Relaxed structures: Li3Au

One point defect at a time was put into Li3Au: Au-on-Li antisite (next to 4 Au and 4 Li); Au-on-Li antisite (next to 8 Li); Li-on-Au antisite. The perfect cell has 32 atoms. Its lattice was held, and the atoms relaxed.

A neutral Au-on-Li antisite (next to 4 Au and 4 Li) in Li3Au (Fm-3m), 32-atom cell, relaxed in PBEsol (VASP) (doubtful):
{"group": "F-43m", "cell": {"a": 12.421}, "sites": [["Au", "4a", 0, 0, 0], ["Au", "16e", 0.1248, 0.1248, 0.6248], ["Au", "16e", 0.1292, 0.1292, 0.1292], ["Li", "4b", 0, 0, 0.5], ["Li", "4c", 0.25, 0.25, 0.25], ["Li", "4d", 0.25, 0.25, 0.75], ["Li", "16e", 0.1241, 0.1241, 0.8759], ["Li", "16e", 0.1275, 0.1275, 0.3725], ["Li", "24f", 0, 0, 0.2462], ["Li", "24g", 0.0007, 0.25, 0.75]]}

A neutral Au-on-Li antisite (next to 8 Li) in Li3Au (Fm-3m), 32-atom cell, relaxed in PBEsol (VASP) (doubtful):
{"group": "Fm-3m", "cell": {"a": 12.421}, "sites": [["Au", "4b", 0, 0, 0.5], ["Au", "8c", 0.25, 0.25, 0.25], ["Au", "24e", 0, 0, 0.2478], ["Li", "4a", 0, 0, 0], ["Li", "24d", 0, 0.25, 0.25], ["Li", "32f", 0.1222, 0.1222, 0.3778], ["Li", "32f", 0.1249, 0.1249, 0.1249]]}

A neutral Li-on-Au antisite in Li3Au (Fm-3m), 32-atom cell, relaxed in PBEsol (VASP) (doubtful):
{"group": "Fm-3m", "cell": {"a": 12.421}, "sites": [["Au", "4b", 0, 0, 0.5], ["Au", "24d", 0, 0.25, 0.25], ["Li", "4a", 0, 0, 0], ["Li", "8c", 0.25, 0.25, 0.25], ["Li", "24e", 0, 0, 0.257], ["Li", "32f", 0.1255, 0.1255, 0.3745], ["Li", "32f", 0.1297, 0.1297, 0.1297]]}
